Computed properties of Ta5Au7 (C2/m)

This crystal was derived from V5Pd7 (C2/m) by replacing Pd by Au, then replacing V by Ta.

Method
We optimised the atoms and lattice with plane-wave r2SCAN in VASP, keeping the symmetry. We then ran PBEsol+SOC (VASP) on the result. For comparison we relaxed it with PBEsol (VASP) and the machine-learned potential MACE-MPA-0.

Computing times, on virtual CPUs of a shared Intel Xeon server
Method | k-points | One run
r2SCAN (VASP) | 8×8×3 | 2 min on 16 CPUs
PBEsol (VASP) | 8×8×3 | 2.1 min on 6 CPUs
PBEsol+SOC (VASP) | 8×8×3 | 3.9 min on 16 CPUs
MS2 (VASP) | 8×8×3 | 2.6 min on 12 CPUs
TM (VASP) | 8×8×3 | 2.2 min on 12 CPUs
MACE-MPA-0 | n/a | under 1 s on 1 CPU
One run is the wall time to compute the 12-atom cell from scratch, at fixed geometry with those k-points, plus any analysis of its bands, orbitals and charges, which differs between methods.

The density of states is a broadened average over interpolated bands, and can be 20% or more from the value at the Fermi level itself.

Properties
Property | Method and value
Formation energy (eV/atom) | r2SCAN gives −0.022, PBEsol gives −0.068, MACE-MPA-0 gives 0.002
Volume per atom (Å³) | r2SCAN gives 17.30, PBEsol gives 16.91, MACE-MPA-0 gives 17.41
Bulk modulus (GPa) | MACE-MPA-0 gives 195
Density of states within 0.4 eV of E_F (states/eV per atom) | r2SCAN gives 0.65, PBEsol gives 0.69, PBEsol+SOC gives 0.72

It has no band gap in r2SCAN, and the states at the Fermi level are mainly Ta d and Au d.

Stability
At 0 K, MACE-MPA-0 finds no imaginary vibration in a supercell of 48 atoms.

Structure
The crystal is monoclinic (C2/m). Its primitive cell in extended XYZ format, in Å:
12
Lattice="4.586 -2.0559 -0.0237 4.586 2.0559 -0.0237 -3.7353 0 11.0285" pbc="T T T"
Ta 0 0 0
Ta -2.755 0 8.251
Ta 8.192 0 2.73
Ta 0.907 0 6.393
Ta 4.53 0 4.588
Au -1.868 0 5.514
Au 1.751 0 3.661
Au 3.686 0 7.32
Au 2.726 0 0.869
Au 2.71 0 10.112
Au 0.025 0 9.161
Au 5.411 0 1.821